Computed properties of AgInSe2 (Fd-3m)

AgInSe2 was built from AgBiSe2 (P-3m1) by replacing Bi by In, then rearranging the Ag and In atoms into a pattern of space group Fd-3m.

We optimised the atoms and lattice with plane-wave r2SCAN in VASP, keeping the symmetry. For comparison we relaxed it with PBEsol (VASP) and the machine-learned potential PET-MAD-S 1.6.

Computing times, on virtual CPUs of a shared Intel Xeon server
Method | k-points | One run
r2SCAN (VASP) | 5×5×5 | not given
r2SCAN (GPAW) | 5×5×5 | 14 min on 8 CPUs
PBEsol (VASP) | 5×5×5 | not given
MS1 (VASP) | 5×5×5 | not given
PET-MAD-S 1.6 | n/a | under 1 s on 1 CPU
One run is the wall time to compute the 16-atom cell from scratch, at fixed geometry with those k-points, plus any analysis of its bands, orbitals and charges, which differs between methods.

The crystal is cubic (Fd-3m). Its primitive cell in extended XYZ format, in Å:
16
Lattice="-7.9894 -0.0049 -0.0139 -3.9904 -6.9215 -0.0069 3.9819 2.3088 6.5302" pbc="T T T"
Se -0.055 -0.027 4.879
Se -2.004 -3.406 4.875
Se -3.956 -0.03 4.872
Se -5.998 -3.463 4.83
Se -7.942 -4.59 1.642
Se -5.994 -1.211 1.645
Se -4.042 -4.588 1.649
Se -2 -1.154 1.691
Ag 0 0 0.006
Ag -1.995 -3.461 0.002
Ag -3.995 -0.002 -0.001
Ag 1.991 1.154 3.271
In -5.99 -3.463 -0.005
In -0.004 -2.306 3.267
In -3.999 -2.309 3.26
In -2.004 1.152 3.264

In has 6 Se at 2.79 Å; Ag has 6 Se at 2.86 Å.

At 0 K, PET-MAD-S 1.6 finds no imaginary vibration at the zone centre.

Property | r2SCAN | PBEsol | PET-MAD-S 1.6
Formation energy (eV/atom) | −0.463 | −0.329 | −0.467
Volume per atom (Å³) | 22.54 | 21.68 | 22.41
Bulk modulus (GPa) | n/a | n/a | 65

It has no band gap in r2SCAN.

A sample of this composition has been made, with a cell that fits I-42d (quoted by Ozaki and Adachi, 2006).